Relaxed structures: SiSn

In SiSn, every Si atom was replaced by Ge or Pb. Each began in the structure of SiSn, and the atoms and the lattice relaxed within its symmetry.

GeSn (P-6m2), relaxed in r2SCAN (VASP):
{"group": "P-6m2", "cell": {"a": 4.315, "c": 7.138}, "sites": [["Ge", "2g", 0, 0, 0.1737], ["Sn", "2h", "1/3", "2/3", 0.3005]]}

PbSn (P-6m2), relaxed in r2SCAN (VASP):
{"group": "P-6m2", "cell": {"a": 4.766, "c": 7.842}, "sites": [["Pb", "2g", 0, 0, 0.1916], ["Sn", "2h", "1/3", "2/3", 0.3175]]}

PbSn (P-6m2), relaxed in PBEsol (Quantum ESPRESSO):
{"group": "P-6m2", "cell": {"a": 4.732, "c": 7.796}, "sites": [["Pb", "2g", 0, 0, 0.1914], ["Sn", "2h", "1/3", "2/3", 0.3176]]}

GeSn (P-6m2), held on the lattice of SiSn, relaxed in r2SCAN (VASP):
{"group": "P-6m2", "cell": {"a": 4.232, "c": 6.99}, "sites": [["Ge", "2g", 0, 0, 0.1741], ["Sn", "2h", "1/3", "2/3", 0.3009]]}

GeSn (P-6m2), held on the lattice of SiSn, relaxed in PBEsol (Quantum ESPRESSO):
{"group": "P-6m2", "cell": {"a": 4.219, "c": 6.951}, "sites": [["Ge", "2g", 0, 0, 0.1745], ["Sn", "2h", "1/3", "2/3", 0.301]]}
